Relaxed structures: TiNbMo2Al12

One point defect at a time was put into TiNbMo2Al12: Nb-on-Al antisite (next to 8 Al and 4 Mo); Nb-on-Al antisite (next to 8 Al, 2 Mo, 1 Nb and 1 Ti); N interstitial. The perfect cell has 32 atoms. Its lattice was held, and the atoms relaxed.

A neutral Nb-on-Al antisite (next to 8 Al and 4 Mo) in TiNbMo2Al12 (I4/mmm), 32-atom cell, relaxed in r2SCAN:
32
Lattice="-5.3782 -5.3782 0 5.3782 -5.3782 0 -2.6891 2.6891 8.4216" pbc="T T T"
Ti 0 -5.378 0.013
Nb 2.689 -2.689 0.038
Al -1.357 -6.735 2.132
Al 1.359 -6.738 2.125
Al 4.052 -4.052 2.106
Al -4.049 -4.049 2.099
Al -1.359 -4.019 2.125
Al 1.357 -4.021 2.132
Al -1.329 -1.329 2.099
Al 1.326 -1.326 2.106
Mo -2.777 -5.37 4.209
Nb 0 -5.378 4.223
Mo -5.37 -2.777 4.209
Al -2.689 -2.689 4.208
Al 2.689 -2.689 4.2
Mo -0.008 -2.602 4.209
Mo -2.602 -0.008 4.209
Al 0 0 4.222
Al -1.367 -6.746 6.294
Al -4.041 -4.041 6.32
Al -1.368 -4.01 6.299
Al 1.367 -4.011 6.294
Al -4.01 -1.368 6.299
Al -1.337 -1.337 6.32
Al 1.336 -1.336 6.315
Al -1.336 1.336 6.315
Al -2.69 -5.378 8.419
Nb 0 -5.378 8.411
Al -5.378 -2.69 8.419
Al 0 -2.688 8.419
Ti 2.689 -2.689 8.379
Al -2.688 0 8.419

A neutral Nb-on-Al antisite (next to 8 Al and 4 Mo) in TiNbMo2Al12 (I4/mmm), 32-atom cell, relaxed in PBEsol:
32
Lattice="-5.3663 -5.3663 0 5.3663 -5.3663 0 -2.6831 2.6831 8.4196" pbc="T T T"
Ti 0 -5.366 0.011
Nb 2.683 -2.683 0.038
Al -1.352 -6.718 2.137
Al 1.355 -6.721 2.131
Al -4.038 -4.038 2.101
Al -1.355 -4.012 2.131
Al 1.352 -4.014 2.137
Al 4.041 -4.041 2.108
Al -1.328 -1.328 2.101
Al 1.325 -1.325 2.108
Mo -2.765 -5.358 4.208
Nb 0 -5.366 4.223
Mo -5.358 -2.765 4.208
Al -2.683 -2.683 4.206
Al 2.683 -2.683 4.198
Mo -0.008 -2.601 4.208
Mo -2.601 -0.008 4.208
Al 0 0 4.221
Al -1.362 -6.728 6.286
Al -4.031 -4.031 6.317
Al -1.362 -4.004 6.291
Al 1.362 -4.004 6.286
Al -4.004 -1.362 6.291
Al -1.335 -1.335 6.317
Al 1.334 -1.334 6.312
Al -1.334 1.334 6.312
Al -2.684 -5.366 8.417
Nb 0 -5.366 8.411
Al -5.366 -2.684 8.417
Al 0 -2.683 8.417
Ti 2.683 -2.683 8.376
Al -2.683 0 8.417

A neutral Nb-on-Al antisite (next to 8 Al, 2 Mo, 1 Nb and 1 Ti) in TiNbMo2Al12 (I4/mmm), 32-atom cell, relaxed in r2SCAN:
32
Lattice="-5.3782 -5.3782 0 5.3782 -5.3782 0 -2.6891 2.6891 8.4216" pbc="T T T"
Ti 0.002 -5.376 0.042
Nb 2.682 -2.696 0.043
Al -1.331 -9.406 2.127
Al -4.027 -6.709 2.127
Al 1.33 -6.73 2.128
Al -4.034 -4.034 2.131
Al -1.351 -4.048 2.128
Al 1.339 -4.039 2.139
Al -1.342 -1.342 2.079
Al -1.343 -6.721 2.157
Al -2.648 -8.026 4.226
Al -0.032 -5.41 4.233
Mo -2.803 -5.286 4.231
Mo -5.286 -2.803 4.231
Al -2.666 -2.666 4.173
Mo -0.006 -2.666 4.194
Mo -2.666 -0.006 4.194
Al -0.027 -0.027 4.208
Nb -1.343 -6.722 6.241
Al -1.355 -3.981 6.299
Al 1.351 -4.027 6.254
Al -3.981 -1.355 6.299
Al -1.346 -1.346 6.331
Al 1.311 -1.344 6.302
Al -1.344 1.311 6.302
Al -4.031 -4.031 6.357
Al -2.682 -5.393 8.401
Nb 0.012 -5.366 8.389
Al -5.393 -2.682 8.401
Al -0.018 -2.678 8.42
Ti 2.682 -2.696 8.378
Al -2.678 -0.018 8.42

A neutral Nb-on-Al antisite (next to 8 Al, 2 Mo, 1 Nb and 1 Ti) in TiNbMo2Al12 (I4/mmm), 32-atom cell, relaxed in PBEsol:
32
Lattice="-5.3663 -5.3663 0 5.3663 -5.3663 0 -2.6831 2.6831 8.4196" pbc="T T T"
Ti 0.002 -5.364 0.041
Nb 2.676 -2.69 0.042
Al -1.329 -9.384 2.127
Al -4.018 -6.695 2.127
Al -1.34 -6.706 2.15
Al 1.327 -6.714 2.128
Al -4.025 -4.025 2.133
Al -1.348 -4.039 2.128
Al 1.337 -4.03 2.137
Al -1.339 -1.339 2.079
Al -2.64 -8.007 4.221
Al -0.032 -5.399 4.231
Mo -2.795 -5.277 4.239
Mo -5.277 -2.795 4.239
Al -2.659 -2.659 4.177
Mo -0.004 -2.661 4.193
Mo -2.661 -0.004 4.193
Al -0.027 -0.027 4.212
Nb -1.339 -6.706 6.232
Al -1.352 -3.978 6.297
Al 1.348 -4.018 6.252
Al -3.978 -1.352 6.297
Al -1.343 -1.343 6.33
Al 1.314 -1.342 6.302
Al -1.342 1.314 6.302
Al -4.022 -4.022 6.358
Al -2.675 -5.383 8.393
Nb 0.009 -5.358 8.386
Al -5.383 -2.675 8.393
Al -0.017 -2.674 8.417
Ti 2.678 -2.688 8.375
Al -2.674 -0.017 8.417

A neutral N interstitial in TiNbMo2Al12 (I4/mmm), 32-atom cell, relaxed in r2SCAN:
33
Lattice="-5.3782 -5.3782 0 5.3782 -5.3782 0 -2.6891 2.6891 8.4216" pbc="T T T"
Ti 0 -5.378 0.018
Ti 0 0 0.002
Al -1.303 -6.681 2.145
Al 1.351 -6.729 2.098
Al 1.303 -4.075 2.145
Al -4.027 -4.027 2.101
Al -1.351 -4.027 2.098
N 2.689 -2.689 2.131
Al -1.351 -1.351 2.101
Al 4.077 -4.077 2.151
Al 1.301 -1.301 2.151
Al 2.689 -2.689 4.127
Mo -2.673 -5.302 4.218
Mo -5.302 -2.673 4.218
Al -2.689 -2.689 4.209
Mo -0.076 -2.705 4.218
Mo -2.705 -0.076 4.218
Al 0 -5.378 4.254
Al 0 0 4.275
Al -1.354 -6.732 6.295
Al -4.03 -4.03 6.317
Al -1.35 -4.028 6.319
Al 1.354 -4.024 6.295
Al -4.028 -1.35 6.319
Al 1.351 -1.351 6.294
Al -1.348 -1.348 6.317
Al -1.351 1.351 6.294
Nb 0 0 8.344
Al -2.677 -5.381 8.401
Nb 0 -5.378 8.414
Al -5.381 -2.677 8.401
Al 0.002 -2.701 8.401
Al -2.701 0.002 8.401

A neutral N interstitial in TiNbMo2Al12 (I4/mmm), 32-atom cell, relaxed in PBEsol:
33
Lattice="-5.3663 -5.3663 0 5.3663 -5.3663 0 -2.6831 2.6831 8.4196" pbc="T T T"
Ti 0 -5.366 0.019
Ti 0 0 0.002
Al -1.292 -6.659 2.149
Al 1.351 -6.717 2.097
Al 1.292 -4.074 2.149
Al -4.015 -4.015 2.101
Al -1.351 -4.016 2.097
N 2.683 -2.683 2.116
Al -1.351 -1.351 2.101
Al 4.075 -4.075 2.155
Al 1.291 -1.291 2.155
Al 2.683 -2.683 4.125
Mo -2.667 -5.283 4.214
Mo -5.283 -2.667 4.214
Al -2.683 -2.683 4.21
Mo -0.083 -2.699 4.214
Mo -2.699 -0.083 4.214
Al 0 -5.366 4.26
Al 0 0 4.279
Al -1.351 -6.717 6.29
Al -4.022 -4.022 6.314
Al -1.348 -4.019 6.317
Al 1.351 -4.015 6.29
Al -4.019 -1.348 6.317
Al -1.345 -1.345 6.314
Al 1.348 -1.348 6.289
Al -1.348 1.348 6.289
Al -2.673 -5.369 8.4
Nb 0 -5.366 8.409
Al -5.369 -2.673 8.4
Al 0.003 -2.693 8.4
Al -2.693 0.003 8.4
Nb 0 0 8.35
